Relaxed structures from a DFT study of Rh on Zr's site in ZrO2 (P42/nmc)

They can include metastable forms and reference structures, such as a clean host or a free molecule. Learned potentials proposed many of the starting structures, and made any amorphous part.

A periodic cell (O40RhZr19, charge +6, atomic moments summing to 2.7 μB), relaxed in r2SCAN:
60
Lattice="3.6008 7.2017 -5.2272 3.6008 7.2017 5.2272 7.2017 -3.6008 -5.2272" pbc="T T T"
O 9.899 2.797 -8.044
O 7.97 4.47 -7.685
Zr 6.188 4.437 -6.625
Zr 9.692 4.5 -6.596
O 5.934 6.208 -5.71
O 10.117 2.85 -5.373
O 13.434 10.005 -5.432
O 6.305 2.847 -5.322
O 10.065 6.187 -5.278
O 8.107 4.548 -5.122
O 8.12 1.029 -4.993
O 8.036 8.003 -4.95
O 11.875 8.053 -4.98
Zr 4.354 6.164 -4.127
Zr 8.097 -0.809 -3.977
Zr 8.32 6.235 -3.953
Zr 8.104 9.894 -4.001
Zr 8.098 2.809 -3.922
Zr 11.646 9.939 -3.891
Zr 4.619 2.663 -3.78
Zr 11.663 6.55 -3.599
O 6.307 6.523 -3.311
O 6.291 9.584 -2.872
O 2.771 2.777 -2.816
O 9.814 9.804 -2.764
O 6.304 -1.012 -2.732
O 6.4 2.664 -2.701
O 9.829 2.697 -2.743
O 9.867 6.531 -2.634
O 4.648 4.637 -2.484
O 8.092 4.634 -2.462
O 7.989 11.69 -2.53
O 8.11 0.735 -2.392
O 4.535 0.874 -2.282
O 8.027 8.052 -2.261
O 11.78 8.222 -2.309
O 4.523 7.964 -2.215
Rh 6.282 7.768 -1.913
Zr 6.361 0.767 -1.264
Zr 2.652 0.919 -1.295
Zr 6.371 4.295 -1.266
Zr 2.864 4.598 -1.329
Zr 6.215 11.873 -1.331
Zr 9.881 4.621 -1.236
Zr 9.961 8.216 -1.106
O 6.321 6.438 -0.678
O 6.039 9.018 -0.319
O 2.726 2.797 -0.219
O 6.335 2.562 -0.129
O 9.959 6.348 -0.106
O 7.714 11.475 0.142
O 4.664 4.523 0.153
O 7.974 4.585 0.193
O 0.893 0.934 0.302
O 8.297 8.16 0.345
O 5.112 8.438 0.433
Zr 8.161 6.376 1.345
Zr 4.416 6.219 1.409
O 6.271 6.401 2.162
O 4.409 8.192 2.825

A periodic cell (O40RhZr19, charge -5), relaxed in r2SCAN:
60
Lattice="3.6008 7.2017 -5.2272 3.6008 7.2017 5.2272 7.2017 -3.6008 -5.2272" pbc="T T T"
O 9.766 2.644 -8.039
O 8.103 4.597 -7.51
Zr 10.027 4.567 -6.576
Zr 6.359 4.379 -6.407
O 6.582 6.282 -5.664
O 9.691 6.33 -5.584
O 9.908 2.753 -5.517
O 6.53 2.626 -5.435
O 13.473 9.73 -5.413
O 4.711 4.515 -5.017
O 8.057 8.26 -4.998
O 8.199 0.887 -4.792
O 8.083 4.458 -4.814
O 11.191 8.116 -4.699
Zr 8.083 -1.114 -4.077
Zr 4.393 2.611 -4.083
Zr 8.041 6.386 -4.041
Zr 11.649 9.906 -3.927
Zr 8.035 2.67 -3.79
Zr 4.362 6.235 -3.832
Zr 11.647 6.278 -3.829
Zr 8.102 9.947 -3.789
O 6.179 10.323 -3.164
O 6.261 5.993 -3.061
O 6.411 -0.859 -2.886
O 2.693 2.503 -2.901
O 6.158 2.719 -2.876
O 9.97 2.705 -2.902
O 9.769 6.111 -2.923
O 9.933 9.918 -2.762
O 4.441 8.014 -2.568
O 8.126 7.982 -2.525
O 8.311 11.899 -2.477
O 4.307 4.509 -2.384
O 4.532 0.854 -2.311
O 11.641 7.947 -2.238
O 8.089 1.201 -2.079
O 8.041 4.259 -2.147
Zr 6.476 11.688 -1.495
Zr 2.695 0.871 -1.394
Zr 6.132 4.578 -1.411
Zr 9.881 4.38 -1.321
Zr 9.748 8.067 -1.285
Zr 6.274 1.026 -1.242
Zr 2.572 4.523 -1.178
Rh 7.071 9.123 -1.224
O 2.524 2.64 -0.374
O 10.192 6.202 -0.405
O 6.303 2.889 -0.187
O 6.352 6.104 -0.16
O 6.052 10.349 0
O 0.972 0.658 0.13
O 4.335 4.479 0.22
O 4.344 8.185 0.233
O 8.448 4.491 0.409
O 8.595 7.909 0.481
Zr 4.562 6.358 1.176
Zr 8.094 6.251 1.407
O 6.296 6.565 2.25
O 4.456 8.11 2.827

A periodic cell (O40RhZr19, charge -4, atomic moments summing to 1 μB), relaxed in r2SCAN:
60
Lattice="3.6008 7.2017 -5.2272 3.6008 7.2017 5.2272 7.2017 -3.6008 -5.2272" pbc="T T T"
O 9.784 2.607 -8.041
O 8.123 4.591 -7.532
Zr 10.015 4.538 -6.56
Zr 6.387 4.387 -6.422
O 6.529 6.293 -5.633
O 9.7 6.314 -5.588
O 9.881 2.75 -5.509
O 6.494 2.599 -5.447
O 13.463 9.751 -5.408
O 8.077 8.241 -5.05
O 4.69 4.514 -5.027
O 8.261 0.875 -4.751
O 8.053 4.452 -4.841
O 11.187 8.121 -4.689
Zr 8.051 6.382 -4.058
Zr 8.095 -1.095 -4.035
Zr 4.403 2.682 -4.01
Zr 11.673 9.925 -3.941
Zr 8.074 2.672 -3.795
Zr 4.389 6.257 -3.836
Zr 11.656 6.279 -3.835
Zr 8.14 9.942 -3.847
O 6.269 6.014 -3.049
O 6.242 10.176 -3.019
O 6.391 -0.781 -2.909
O 2.695 2.551 -2.867
O 6.183 2.707 -2.887
O 9.991 2.703 -2.879
O 9.782 6.082 -2.914
O 9.942 9.915 -2.779
O 4.407 8.035 -2.567
O 8.169 7.97 -2.596
O 8.3 11.84 -2.459
O 4.532 0.881 -2.367
O 4.343 4.479 -2.388
O 8.056 4.254 -2.168
O 11.639 7.922 -2.207
O 8.119 1.182 -2.076
Zr 2.719 0.879 -1.392
Zr 6.17 4.58 -1.409
Zr 6.489 11.719 -1.449
Zr 6.29 1.002 -1.26
Zr 9.893 4.422 -1.322
Zr 9.764 8.068 -1.334
Rh 7.047 9.04 -1.256
Zr 2.594 4.506 -1.173
O 2.547 2.628 -0.317
O 10.104 6.266 -0.346
O 6.283 2.885 -0.197
O 6.323 6.098 -0.149
O 6.052 10.332 -0.001
O 0.918 0.704 0.14
O 4.309 4.482 0.236
O 8.302 8.016 0.315
O 4.341 8.169 0.25
O 8.418 4.51 0.386
Zr 4.581 6.355 1.193
Zr 8.1 6.295 1.364
O 6.317 6.507 2.282
O 4.484 8.114 2.839

A periodic cell (O40RhZr19, charge +7, atomic moments summing to 1.8 μB), relaxed in r2SCAN:
60
Lattice="3.6008 7.2017 -5.2272 3.6008 7.2017 5.2272 7.2017 -3.6008 -5.2272" pbc="T T T"
O 9.871 2.808 -7.997
O 9.949 6.119 -7.933
O 7.978 4.436 -7.679
Zr 6.25 4.308 -6.572
Zr 9.76 4.432 -6.58
O 6.191 6.226 -5.623
O 10.18 2.75 -5.384
O 13.368 9.998 -5.389
O 6.322 2.722 -5.296
O 10.119 6.175 -5.302
O 8.21 4.43 -5.118
O 8.17 0.937 -5.025
O 8.122 7.984 -5.004
O 11.823 8.114 -5.033
O 6.317 6.096 -4.153
Zr 4.238 6.235 -4.046
Zr 8.429 6.162 -3.979
Zr 8.109 9.834 -3.977
Zr 8.169 -0.92 -3.911
Zr 8.153 2.695 -3.879
Zr 11.629 9.958 -3.896
Zr 4.645 2.703 -3.828
Zr 11.759 6.588 -3.71
O 2.819 2.72 -2.767
O 9.879 2.613 -2.724
O 6.4 2.734 -2.709
O 9.782 9.703 -2.71
O 6.417 9.815 -2.69
O 9.947 6.499 -2.631
O 8.12 11.673 -2.463
O 8.098 0.79 -2.441
O 4.657 0.9 -2.391
O 4.633 4.686 -2.445
O 8.088 4.66 -2.439
O 11.813 8.208 -2.355
O 7.779 7.728 -2.302
O 4.746 7.973 -2.309
Zr 6.271 11.763 -1.356
Zr 2.882 0.993 -1.313
Zr 6.335 4.311 -1.274
Zr 2.848 4.568 -1.276
Rh 6.325 8.178 -1.333
Zr 6.432 0.765 -1.237
Zr 9.766 4.633 -1.137
Zr 10.036 8.116 -1.147
O 5.981 6.613 -0.442
O 5.864 9.567 -0.287
O 6.376 2.587 -0.134
O 2.763 2.725 -0.144
O 9.896 6.371 -0.025
O 4.665 4.403 0.161
O 7.929 4.652 0.197
O 8.012 8.189 0.172
O 7.81 11.55 0.159
O 0.855 0.909 0.268
Zr 4.486 6.064 1.406
Zr 8.18 6.396 1.416
O 4.318 8.138 1.595
O 6.318 6.428 2.338
O 4.469 8.159 3.07

A periodic cell (O40RhZr19, charge +7), relaxed in r2SCAN:
60
Lattice="3.6008 7.2017 -5.2272 3.6008 7.2017 5.2272 7.2017 -3.6008 -5.2272" pbc="T T T"
O 9.879 2.784 -8.001
O 9.887 6.159 -7.952
O 7.953 4.37 -7.691
Zr 6.248 4.311 -6.591
Zr 9.775 4.454 -6.633
O 6.185 6.229 -5.613
O 10.206 2.773 -5.396
O 13.382 10.007 -5.391
O 6.359 2.76 -5.253
O 10.139 6.206 -5.317
O 6.313 -0.8 -5.239
O 8.244 4.448 -5.132
O 11.879 8.098 -5.07
O 8.215 0.963 -5.025
O 8.119 7.995 -5.02
O 6.322 6.05 -4.158
Zr 4.237 6.24 -4.045
Zr 8.455 6.163 -3.996
Zr 8.092 9.864 -3.981
Zr 8.187 2.733 -3.891
Zr 11.631 9.951 -3.901
Zr 8.158 -0.957 -3.847
Zr 4.692 2.766 -3.794
Zr 11.739 6.625 -3.704
O 2.824 2.745 -2.777
O 6.447 2.749 -2.681
O 9.925 2.659 -2.735
O 9.721 9.649 -2.669
O 9.919 6.58 -2.619
O 6.453 9.8 -2.579
O 8.125 0.795 -2.457
O 4.662 0.954 -2.452
O 4.659 4.664 -2.475
O 8.147 11.699 -2.536
O 8.114 4.677 -2.438
O 7.378 7.385 -2.438
O 11.829 8.24 -2.364
O 4.674 7.989 -2.307
Zr 6.3 11.845 -1.407
Zr 6.446 0.782 -1.276
Zr 2.909 1.002 -1.324
Zr 2.859 4.581 -1.27
Rh 6.309 8.122 -1.293
Zr 6.364 4.362 -1.243
Zr 9.783 4.658 -1.11
Zr 10.12 8.151 -1.099
O 6.137 6.468 -0.265
O 6.387 2.604 -0.109
O 2.741 2.715 -0.114
O 5.624 9.183 -0.112
O 8.033 8.251 0.041
O 4.633 4.382 0.124
O 7.792 11.533 0.114
O 7.997 4.628 0.208
O 0.834 0.91 0.278
Zr 4.553 6.086 1.334
Zr 8.071 6.467 1.299
O 4.286 8.162 1.636
O 6.325 6.457 2.425
O 4.481 8.238 3.088

A periodic cell (O40RhZr19, charge +7, atomic moments summing to 3.6 μB), relaxed in r2SCAN:
60
Lattice="3.6008 7.2017 -5.2272 3.6008 7.2017 5.2272 7.2017 -3.6008 -5.2272" pbc="T T T"
O 9.867 2.808 -7.966
O 10.011 6.077 -7.921
O 7.987 4.471 -7.677
Zr 6.237 4.314 -6.56
Zr 9.759 4.439 -6.542
O 6.152 6.244 -5.629
O 13.378 9.991 -5.374
O 6.297 2.707 -5.309
O 10.134 2.747 -5.343
O 10.108 6.187 -5.291
O 8.163 0.965 -5.08
O 8.178 4.45 -5.116
O 8.131 7.991 -5.071
O 11.775 8.159 -5.05
O 6.317 6.125 -4.163
Zr 8.151 -0.814 -3.987
Zr 4.243 6.248 -4.024
Zr 8.103 9.825 -4.001
Zr 8.168 2.72 -3.886
Zr 8.435 6.192 -3.946
Zr 11.633 9.958 -3.898
Zr 4.659 2.75 -3.812
Zr 11.779 6.581 -3.749
O 2.823 2.696 -2.77
O 9.873 2.631 -2.701
O 6.41 2.751 -2.706
O 6.391 9.744 -2.689
O 9.786 9.733 -2.729
O 10.009 6.431 -2.618
O 8.103 0.802 -2.475
O 4.692 0.883 -2.454
O 4.613 4.64 -2.464
O 8.09 11.648 -2.466
O 8.092 4.662 -2.432
O 7.879 7.66 -2.377
O 11.803 8.211 -2.395
O 4.815 7.711 -2.12
Zr 2.926 0.986 -1.357
Zr 6.329 4.341 -1.273
Zr 2.825 4.582 -1.277
Rh 6.47 8.249 -1.289
Zr 6.252 11.763 -1.327
Zr 6.444 0.784 -1.237
Zr 9.986 8.116 -1.23
Zr 9.77 4.631 -1.138
O 5.992 6.582 -0.473
O 5.753 9.618 -0.276
O 2.748 2.723 -0.153
O 6.344 2.614 -0.136
O 9.865 6.413 -0.018
O 7.953 8.232 0.104
O 7.824 11.559 0.148
O 4.636 4.415 0.154
O 7.941 4.645 0.195
O 0.803 0.938 0.379
Zr 4.483 6.062 1.42
Zr 8.207 6.331 1.458
O 4.344 8.125 1.648
O 6.327 6.413 2.336
O 4.49 8.111 3.122

A periodic cell (O40RhZr19, charge +2, atomic moments summing to 0.9 μB), relaxed in r2SCAN:
60
Lattice="3.6008 7.2017 -5.2272 3.6008 7.2017 5.2272 7.2017 -3.6008 -5.2272" pbc="T T T"
O 9.965 2.825 -8.062
O 10.023 6.117 -8.011
O 8.083 4.48 -7.586
Zr 6.317 4.466 -6.524
Zr 9.942 4.476 -6.499
O 6.285 6.281 -5.551
O 13.43 9.963 -5.454
O 6.232 2.714 -5.429
O 9.973 2.687 -5.43
O 9.929 6.263 -5.384
O 8.058 0.935 -5.009
O 4.353 4.481 -5.019
O 8.145 4.465 -5.01
O 11.808 8.047 -4.96
O 8.086 8.088 -4.893
Zr 4.507 6.262 -3.966
Zr 8.098 9.942 -3.967
Zr 8.172 -0.843 -3.942
Zr 4.498 2.729 -3.886
Zr 8.103 2.7 -3.882
Zr 8.035 6.24 -3.944
Zr 11.704 9.903 -3.93
Zr 11.589 6.331 -3.813
O 2.669 2.563 -2.952
O 6.271 5.919 -3.016
O 6.335 10.286 -3.016
O 6.296 2.797 -2.85
O 9.91 2.604 -2.85
O 9.783 6.488 -2.784
O 9.841 9.778 -2.833
O 8.021 0.954 -2.364
O 4.409 4.401 -2.379
O 8.187 4.45 -2.368
O 11.725 8.125 -2.359
O 8.198 11.806 -2.38
O 4.606 0.858 -2.313
O 4.831 8.096 -2.2
O 7.774 8.113 -2.194
Zr 2.703 0.901 -1.372
Zr 6.297 4.418 -1.414
Zr 6.31 11.788 -1.413
Zr 2.688 4.536 -1.296
Zr 9.871 8.127 -1.271
Zr 6.337 0.848 -1.2
Zr 9.87 4.555 -1.2
Rh 6.303 8.102 -0.978
O 6.232 6.385 -0.364
O 6.366 9.818 -0.364
O 2.721 2.721 -0.323
O 6.377 2.642 -0.226
O 9.878 6.34 -0.155
O 4.646 4.52 0.208
O 0.917 0.914 0.332
O 7.995 4.557 0.265
O 4.593 8.133 0.299
O 8.006 8.071 0.301
Zr 4.506 6.273 1.34
Zr 8.218 6.272 1.416
O 6.335 6.441 2.275
O 4.399 8.147 2.915

A periodic cell (O40RhZr19, charge -2, atomic moments summing to 1 μB), relaxed in r2SCAN:
60
Lattice="3.6008 7.2017 -5.2272 3.6008 7.2017 5.2272 7.2017 -3.6008 -5.2272" pbc="T T T"
O 9.898 2.625 -8.137
O 8.154 4.557 -7.566
Zr 6.343 4.499 -6.552
Zr 9.908 4.521 -6.456
O 6.412 2.723 -5.543
O 9.826 2.661 -5.535
O 6.347 6.282 -5.471
O 9.859 6.373 -5.514
O 13.555 9.86 -5.509
O 8.098 8.129 -4.962
O 11.729 8.089 -4.956
O 8.098 0.867 -4.923
O 4.529 4.465 -4.945
O 8.154 4.522 -4.917
Zr 4.49 2.628 -3.964
Zr 8.07 -0.957 -3.932
Zr 8.118 2.684 -3.909
Zr 4.496 6.254 -3.913
Zr 8.169 6.326 -3.923
Zr 11.752 6.267 -3.949
Zr 8.159 9.918 -3.92
Zr 11.731 9.886 -3.943
O 6.304 -0.782 -2.902
O 2.721 2.748 -2.893
O 6.292 2.656 -2.928
O 9.938 2.773 -2.919
O 9.94 6.224 -2.892
O 6.337 6.251 -2.892
O 9.962 10.048 -2.936
O 6.314 10.066 -2.943
O 4.363 8.116 -2.373
O 8.302 8.162 -2.382
O 4.47 0.934 -2.334
O 8.14 0.982 -2.307
O 4.532 4.538 -2.315
O 8.093 4.478 -2.314
O 11.698 8.099 -2.346
O 8.126 11.727 -2.312
Rh 6.332 8.14 -1.963
Zr 6.313 0.951 -1.371
Zr 9.925 4.429 -1.357
Zr 2.716 0.874 -1.258
Zr 2.706 4.485 -1.323
Zr 6.328 11.584 -1.256
Zr 6.311 4.611 -1.24
Zr 9.952 8.048 -1.225
O 2.701 2.689 -0.287
O 6.311 2.727 -0.288
O 10.023 6.211 -0.291
O 6.326 9.828 -0.262
O 6.336 6.299 -0.159
O 0.96 0.844 0.276
O 4.489 4.514 0.278
O 8.177 4.486 0.268
O 4.244 8.093 0.361
O 8.408 8.064 0.351
Zr 4.561 6.324 1.298
Zr 8.075 6.296 1.29
O 6.325 6.299 2.398
O 4.57 8.105 2.898

A periodic cell (O40RhZr19, charge -2, atomic moments summing to 1 μB), relaxed in r2SCAN:
60
Lattice="3.6008 7.2017 -5.2272 3.6008 7.2017 5.2272 7.2017 -3.6008 -5.2272" pbc="T T T"
O 9.929 2.711 -8.127
O 8.152 4.532 -7.584
Zr 10.031 4.503 -6.583
Zr 6.391 4.494 -6.509
O 9.799 2.701 -5.557
O 6.273 6.343 -5.552
O 6.292 2.664 -5.546
O 9.848 6.306 -5.545
O 13.474 9.863 -5.512
O 8.082 8.105 -5.053
O 4.545 4.508 -4.99
O 8.13 0.869 -4.927
O 8.024 4.505 -4.948
O 11.502 8.142 -4.895
Zr 8.199 -0.913 -3.889
Zr 4.507 2.734 -3.948
Zr 8.15 2.695 -3.941
Zr 4.552 6.308 -3.909
Zr 8.108 6.345 -3.944
Zr 11.706 6.331 -3.939
Zr 8.136 9.852 -3.939
Zr 11.742 9.917 -3.923
O 6.334 6.006 -3.018
O 6.369 10.184 -2.993
O 6.359 -0.921 -2.91
O 2.698 2.649 -2.917
O 6.298 2.723 -2.948
O 9.956 2.654 -2.937
O 9.899 6.252 -2.9
O 9.936 9.949 -2.901
O 8.138 8.107 -2.515
O 4.559 0.91 -2.408
O 4.443 4.434 -2.36
O 8.227 11.801 -2.361
O 8.1 0.974 -2.311
O 8.164 4.381 -2.329
O 4.625 8.085 -2.288
O 11.691 8.069 -2.34
Zr 2.771 0.885 -1.396
Zr 6.309 4.487 -1.414
Zr 9.806 8.09 -1.403
Zr 6.404 11.728 -1.416
Zr 6.33 0.919 -1.302
Zr 2.669 4.477 -1.265
Zr 9.933 4.486 -1.293
Rh 6.238 8.111 -0.747
O 2.63 2.632 -0.312
O 6.226 2.735 -0.303
O 6.243 6.144 -0.299
O 9.835 6.324 -0.315
O 6.171 10.084 -0.28
O 8.079 8.115 0.244
O 0.793 0.898 0.328
O 4.357 4.475 0.263
O 8.148 4.481 0.271
O 4.264 8.089 0.365
Zr 4.579 6.246 1.284
Zr 8.179 6.282 1.273
O 6.378 6.359 2.29
O 4.524 8.071 2.925

A periodic cell (O40RhZr19, charge +6, atomic moments summing to 2.8 μB), relaxed in r2SCAN:
60
Lattice="3.6008 7.2017 -5.2272 3.6008 7.2017 5.2272 7.2017 -3.6008 -5.2272" pbc="T T T"
O 9.862 2.807 -7.99
O 9.922 6.134 -7.953
O 7.986 4.438 -7.668
Zr 6.27 4.314 -6.567
Zr 9.79 4.45 -6.583
O 6.184 6.226 -5.627
O 10.167 2.748 -5.378
O 13.388 9.993 -5.383
O 6.327 2.718 -5.309
O 10.107 6.201 -5.311
O 8.218 4.436 -5.105
O 8.162 0.926 -5.015
O 8.125 7.992 -5.047
O 11.787 8.161 -5.024
O 6.318 6.101 -4.158
Zr 8.437 6.183 -3.951
Zr 4.243 6.266 -4.02
Zr 8.104 9.82 -3.976
Zr 8.169 -0.94 -3.874
Zr 8.164 2.699 -3.888
Zr 11.629 9.964 -3.898
Zr 4.651 2.718 -3.827
Zr 11.783 6.585 -3.746
O 2.825 2.719 -2.755
O 9.878 2.59 -2.724
O 6.403 2.752 -2.718
O 9.783 9.694 -2.722
O 6.438 9.814 -2.669
O 9.995 6.463 -2.629
O 8.095 0.774 -2.425
O 4.655 0.913 -2.424
O 4.624 4.69 -2.432
O 8.099 4.651 -2.428
O 7.775 7.614 -2.394
O 11.817 8.206 -2.356
O 8.132 11.675 -2.44
O 4.719 7.985 -2.306
Zr 2.889 0.994 -1.325
Zr 6.333 4.355 -1.266
Zr 2.835 4.567 -1.263
Rh 6.367 8.187 -1.314
Zr 6.265 11.73 -1.33
Zr 6.421 0.788 -1.241
Zr 10.025 8.1 -1.17
Zr 9.778 4.622 -1.141
O 6.028 6.575 -0.436
O 5.757 9.59 -0.255
O 6.354 2.616 -0.146
O 2.755 2.717 -0.135
O 9.881 6.369 -0.034
O 8.015 8.219 0.131
O 4.645 4.401 0.177
O 7.944 4.638 0.208
O 7.809 11.555 0.18
O 0.852 0.919 0.259
Zr 4.496 6.061 1.411
Zr 8.157 6.403 1.389
O 4.32 8.129 1.591
O 6.326 6.424 2.352
O 4.474 8.128 3.066

A periodic cell (O40RhZr19, charge +6, atomic moments summing to 0.9 μB), relaxed in r2SCAN:
60
Lattice="3.6008 7.2017 -5.2272 3.6008 7.2017 5.2272 7.2017 -3.6008 -5.2272" pbc="T T T"
O 9.867 2.795 -8.003
O 9.907 6.124 -7.979
O 7.976 4.397 -7.663
Zr 6.262 4.33 -6.578
Zr 9.77 4.447 -6.603
O 6.191 6.234 -5.582
O 10.162 2.744 -5.388
O 13.387 9.972 -5.403
O 6.34 2.734 -5.311
O 10.116 6.186 -5.327
O 8.222 4.443 -5.1
O 8.155 0.923 -5.017
O 8.122 7.986 -5.02
O 11.808 8.125 -5.033
O 6.318 6.131 -4.107
Zr 4.236 6.245 -4.038
Zr 8.435 6.172 -3.97
Zr 8.084 9.826 -3.969
Zr 8.142 -0.928 -3.88
Zr 8.166 2.688 -3.897
Zr 11.62 9.95 -3.897
Zr 4.668 2.738 -3.814
Zr 11.773 6.581 -3.736
O 2.822 2.718 -2.784
O 9.887 2.598 -2.742
O 6.416 2.756 -2.712
O 9.971 6.494 -2.66
O 9.775 9.699 -2.729
O 6.392 9.822 -2.733
O 8.126 11.667 -2.46
O 8.087 0.788 -2.431
O 4.648 0.913 -2.413
O 4.625 4.674 -2.439
O 8.09 4.683 -2.417
O 11.809 8.198 -2.356
O 7.825 7.728 -2.28
O 4.732 7.951 -2.254
Zr 6.269 11.73 -1.357
Zr 6.419 0.777 -1.253
Zr 2.889 0.985 -1.324
Zr 2.829 4.564 -1.269
Rh 6.351 8.165 -1.301
Zr 6.336 4.356 -1.248
Zr 10 8.118 -1.174
Zr 9.771 4.614 -1.134
O 6.159 6.534 -0.318
O 5.844 9.604 -0.319
O 2.755 2.713 -0.168
O 6.362 2.601 -0.15
O 9.848 6.376 -0.07
O 4.64 4.394 0.168
O 7.966 4.602 0.223
O 8.027 8.245 0.176
O 7.827 11.561 0.16
O 0.822 0.917 0.274
Zr 8.083 6.434 1.324
Zr 4.505 6.057 1.393
O 4.34 8.128 1.588
O 6.312 6.399 2.424
O 4.473 8.16 3.066

A periodic cell (O96RhZr47, charge -1), relaxed in r2SCAN:
144
Lattice="0 -7.2017 10.4544 7.2017 -10.8025 0 7.2017 10.8025 0" pbc="T T T"
O 8.101 -6.303 0.246
O 4.496 -2.703 0.245
O 4.503 4.5 0.248
O 8.1 8.1 0.247
O 4.502 -6.306 0.268
O 8.096 -2.696 0.276
O 11.708 -2.694 0.277
O 0.886 0.899 0.272
O 4.513 0.899 0.273
O 8.098 0.9 0.266
O 11.706 0.903 0.266
O 8.097 4.494 0.269
Zr 8.148 -8.108 1.308
Zr 4.512 -4.493 1.288
Zr 8.091 -4.511 1.289
Zr 11.712 -4.513 1.29
Zr 0.945 -0.895 1.304
Zr 4.454 -0.899 1.304
Zr 8.078 -0.892 1.309
Zr 11.723 -0.891 1.308
Zr 4.455 2.691 1.308
Zr 8.079 2.695 1.31
Zr 11.727 2.695 1.31
Zr 8.091 6.312 1.288
O 9.903 -7.773 2.218
O 2.699 -1.226 2.216
O 6.348 -8.153 2.335
O 2.702 -4.565 2.307
O 6.301 -4.501 2.32
O 9.9 -4.436 2.312
O 9.902 -0.866 2.319
O 6.254 -0.848 2.334
O 13.55 -0.848 2.334
O 6.254 2.65 2.335
O 9.902 2.668 2.316
O 6.301 6.302 2.321
O 8.289 -9.9 2.929
O 4.519 -6.352 2.878
O 8.066 -6.224 2.881
O 0.865 -2.784 2.878
O 4.538 -2.776 2.875
O 8.085 -2.65 2.882
O 11.718 -2.645 2.884
O 4.312 0.903 2.929
O 8.068 0.901 2.888
O 11.736 0.901 2.888
O 8.085 4.446 2.88
O 4.535 4.584 2.884
Zr 6.422 -9.902 3.856
Zr 2.703 -6.327 3.892
Zr 6.311 -6.304 3.929
Zr 9.902 -6.259 3.858
Zr 2.7 -2.743 3.854
Zr 6.291 -2.696 3.929
Zr 9.9 -2.676 3.897
Zr 13.513 -2.698 3.929
Zr 6.18 0.9 3.856
Zr 9.902 0.899 3.885
Zr 6.291 4.497 3.928
Rh 2.699 0.902 4.303
O 6.373 -11.675 4.947
O 6.371 -8.13 4.949
O 9.903 -7.96 4.912
O 2.703 -4.553 4.938
O 6.301 -4.5 4.943
O 13.503 -4.502 4.943
O 9.899 -4.449 4.949
O 2.694 -1.04 4.906
O 6.228 -0.871 4.947
O 9.901 -0.894 4.94
O 6.229 2.672 4.948
O 9.904 2.693 4.933
O 4.5 -9.904 5.492
O 8.234 -9.901 5.528
O 4.535 -6.331 5.488
O 8.068 -6.257 5.506
O 11.729 -6.258 5.505
O 0.873 -2.743 5.496
O 4.531 -2.742 5.497
O 8.066 -2.671 5.493
O 11.736 -2.672 5.492
O 4.365 0.901 5.529
O 8.102 0.899 5.491
O 8.069 4.472 5.487
Zr 8.115 -11.753 6.515
Zr 4.511 -8.129 6.518
Zr 8.116 -8.053 6.52
Zr 11.691 -8.053 6.519
Zr 0.895 -4.53 6.517
Zr 4.506 -4.531 6.517
Zr 8.102 -4.467 6.528
Zr 11.701 -4.469 6.527
Zr 4.49 -0.949 6.517
Zr 8.097 -0.875 6.526
Zr 11.708 -0.874 6.527
Zr 8.091 2.673 6.519
O 2.7 -8.106 7.535
O 2.701 -4.519 7.538
O 9.902 -0.885 7.549
O 6.309 -11.709 7.551
O 9.902 -11.716 7.553
O 6.31 -8.098 7.553
O 9.903 -8.09 7.559
O 6.302 -4.496 7.561
O 9.902 -4.491 7.561
O 13.502 -4.498 7.56
O 6.294 -0.906 7.551
O 6.294 2.703 7.555
O 8.108 -13.508 8.097
O 4.509 -9.899 8.099
O 8.104 -9.9 8.118
O 0.893 -6.305 8.104
O 4.508 -6.305 8.105
O 8.107 -6.302 8.109
O 11.697 -6.301 8.108
O 4.496 -2.705 8.096
O 8.104 -2.697 8.112
O 11.7 -2.697 8.111
O 4.5 0.899 8.118
O 8.093 0.903 8.098
Zr 6.304 -13.508 9.137
Zr 2.701 -9.906 9.136
Zr 6.317 -9.897 9.139
Zr 9.903 -9.896 9.136
Zr 2.7 -6.304 9.105
Zr 6.307 -6.306 9.148
Zr 9.902 -6.302 9.15
Zr 13.497 -6.301 9.149
Zr 2.701 -2.7 9.143
Zr 6.298 -2.706 9.139
Zr 9.902 -2.708 9.148
Zr 6.288 0.905 9.14
O 2.699 -8.086 10.135
O 2.701 -4.523 10.14
O 6.284 -15.302 10.169
O 6.302 -11.704 10.165
O 9.904 -11.702 10.158
O 6.319 -8.104 10.169
O 9.903 -8.098 10.173
O 13.487 -8.102 10.169
O 6.315 -4.502 10.169
O 9.9 -4.504 10.175
O 6.299 -0.901 10.167
O 9.898 -0.901 10.155
